Crystal record: Li2InGa2As (P3m1)

The starting structure is that of LiGaGe (P6_3mc), with Ge replaced by equal parts of In and As in one ordered arrangement.

Method
We optimised the atoms and lattice with plane-wave PBEsol in VASP, keeping the symmetry. For comparison we relaxed it with the machine-learned potential PET-OMAD-S.

Computing times, on virtual CPUs of a shared server
Method | k-points | One run
PBEsol (VASP) | 10×10×5 | 4.5 min on 1 CPU
r2SCAN+rVV10 (VASP) | 10×10×5 | 8.8 min on 4 CPUs
PET-OMAD-S | n/a | 1.5 s on 1 CPU
One run is the wall time to compute the 6-atom cell from scratch, at fixed geometry with those k-points, plus any analysis of its bands, orbitals and charges, which differs between methods.

The density of states is a broadened average over interpolated bands, and can be 20% or more from the value at the Fermi level itself.

Structure
The crystal is trigonal (P3m1). Its primitive cell in JSON:
{"lattice_angstrom": [[2.1927, -3.7979, 0.0], [-4.3854, 0.0, 0.0], [0.0, 0.0, -6.8848]], "species": ["Li", "Li", "Ga", "Ga", "As", "In"], "fractional": [[0.0, 0.0, 0.2331], [0.0, 0.0, 0.7692], [0.6667, 0.3333, 0.4416], [0.3333, 0.6667, 0.9461], [0.3333, 0.6667, 0.5669], [0.6667, 0.3333, 0.0431]]}

Properties
Method | Formation energy (eV/atom) | Volume per atom (Å³) | Bulk modulus (GPa) | Density of states at E_F (states/eV per atom)
PBEsol | −0.248 | 19.11 | n/a | 0.26
PET-OMAD-S | −0.257 | 19.13 | 47 | n/a

It has no band gap in PBEsol.

Stability
At 0 K, PET-OMAD-S finds a vibration that is very soft or unstable.